Relaxed structures: Hg5Se4Te

In Hg5Se4Te, every Hg atom was replaced by Mg, Zn or Cd. Each began in the structure of Hg5Se4Te, and the atoms and the lattice relaxed within its symmetry.

Zn5Se4Te (I-4m2), relaxed in PBEsol (VASP):
{"group": "I-4m2", "cell": {"a": 4.056, "c": 28.543}, "sites": [["Se", "4f", 0, 0.5, 0.1452], ["Se", "4f", 0, 0.5, 0.5484], ["Te", "2d", 0, 0.5, 0.75], ["Zn", "2a", 0, 0, 0], ["Zn", "4e", 0, 0, 0.1938], ["Zn", "4e", 0, 0, 0.4033]]}

Cd5Se4Te (I-4m2), held on the lattice of Hg5Se4Te, relaxed in PBEsol (VASP):
{"group": "I-4m2", "cell": {"a": 4.414, "c": 30.898}, "sites": [["Cd", "2a", 0, 0, 0], ["Cd", "4e", 0, 0, 0.1942], ["Cd", "4e", 0, 0, 0.4032], ["Se", "4f", 0, 0.5, 0.1454], ["Se", "4f", 0, 0.5, 0.5484], ["Te", "2d", 0, 0.5, 0.75]]}
